Relaxed structures: Ga3Al2As2Sb3

One point defect at a time was put into Ga3Al2As2Sb3: Ga-on-Al antisite; As vacancy; Sb-on-As antisite. The perfect cell has 30 atoms. Its lattice was held, and the atoms relaxed.

Ga3Al2As2Sb3 (Cm), relaxed in PBEsol (VASP):
{"group": "Cm", "cell": {"a": 7.284, "b": 21.041, "c": 4.216, "beta": 125.36}, "sites": [["Al", "4b", 0.4874, 0.3082, 0.9876], ["As", "4b", 0.2476, 0.4037, 0.7474], ["Ga", "2a", 0.4861, 0.5, 0.9862], ["Ga", "4b", 0.019, 0.4003, 0.0189], ["Sb", "2a", 0.2498, 0, 0.7496], ["Sb", "4b", 0.253, 0.2, 0.7531]]}

A neutral Ga-on-Al antisite in Ga3Al2As2Sb3 (Cm), 30-atom cell, relaxed in PBEsol (VASP):
30
Lattice="5.9404 0 -4.2156 -5.9404 0 -8.4312 -2.9702 10.5205 2.1078" pbc="T T T"
Sb -1.483 0.001 -10.538
Sb -1.502 4.208 -10.541
Al -2.891 6.487 -10.54
As -4.441 2.024 -8.431
As 1.498 2.023 -8.429
Al -5.861 4.036 -8.429
Al 0.074 4.037 -8.433
Sb -4.463 6.313 -8.427
Sb -1.486 0.001 -6.321
Ga -3.084 2.106 -6.323
Ga 2.858 2.102 -6.323
Sb -1.509 4.221 -6.325
Ga -2.909 6.478 -6.323
As -7.409 8.496 -6.323
As -1.477 8.479 -6.324
Ga -8.83 10.519 -6.325
Ga -2.887 10.512 -6.322
Ga 0.083 0.001 -4.216
As 1.497 2.029 -4.217
Al 0.071 4.039 -4.218
Sb -4.464 6.312 -4.22
Sb 1.466 6.314 -4.216
Ga -6.053 8.417 -4.214
Ga -0.117 8.42 -4.218
Sb -1.487 0 -2.11
Ga 2.856 2.1 -2.109
Sb -1.5 4.211 -2.106
Al -2.892 6.488 -2.108
As -1.467 8.496 -2.106
Ga -0.108 8.42 0.003

A neutral As vacancy in Ga3Al2As2Sb3 (Cm), 30-atom cell, relaxed in PBEsol (VASP):
29
Lattice="5.9404 0 -4.2156 -5.9404 0 -8.4312 -2.9702 10.5205 2.1078" pbc="T T T"
Sb -1.454 4.33 -10.59
Al -2.139 7.022 -10.554
Sb -4.262 6.437 -8.665
Al -5.727 4.161 -8.469
As 1.453 1.948 -8.409
As -4.375 2.073 -8.412
Al 0.062 3.976 -8.431
Sb -4.609 10.347 -8.331
Ga 2.862 2.127 -6.331
Sb -1.491 4.189 -6.277
Al -2.965 6.437 -6.324
As -1.483 8.406 -6.281
Ga -2.928 10.418 -6.259
Ga -3.035 2.025 -6.248
Ga -6.459 8.192 -4.387
As 1.471 2.024 -4.247
Al 0.189 4.14 -4.186
Sb -4.567 6.279 -4.214
Ga -0.076 8.339 -4.2
Sb -4.645 10.288 -4.247
Ga 5.742 0.371 -4.148
Sb 1.705 6.389 -4.011
Ga 2.902 2.119 -2.165
Ga -2.917 10.472 -2.194
Sb -1.481 4.246 -2.112
Al -2.941 6.506 -2.122
As -1.474 8.478 -2.148
Sb -4.469 10.5 -0.054
Ga -0.421 8.123 0.147

A neutral Sb-on-As antisite in Ga3Al2As2Sb3 (Cm), 30-atom cell, relaxed in PBEsol (VASP):
30
Lattice="5.9404 0 -4.2156 -5.9404 0 -8.4312 -2.9702 10.5205 2.1078" pbc="T T T"
Sb -1.483 0.02 -10.54
Sb -1.498 4.158 -10.536
Ga 0.082 -0.001 -8.43
Ga -5.919 0.132 -8.442
As 1.484 2.033 -8.436
As -4.437 2.075 -8.427
Al -5.874 4.05 -8.421
Al 0.069 4.043 -8.426
Sb -4.471 6.294 -8.42
Sb -1.461 0.015 -6.303
Ga -3.092 2.092 -6.32
Ga 2.842 2.106 -6.339
Sb -1.518 4.199 -6.327
Al -2.889 6.487 -6.319
Sb -7.411 8.5 -6.328
As -1.467 8.498 -6.294
Ga 0.102 0.023 -4.207
As 1.514 2.036 -4.212
Al 0.059 4.021 -4.229
Sb -4.441 6.296 -4.195
Sb 1.435 6.295 -4.249
Ga -0.114 8.425 -4.21
Ga -5.982 8.417 -4.109
Sb -1.504 0.018 -2.127
Ga 2.845 2.085 -2.094
Sb -1.491 4.193 -2.105
Al 2.972 6.349 -2.125
Al -2.869 6.467 -2.096
As -1.475 8.498 -2.135
Ga -0.045 8.422 -0.117
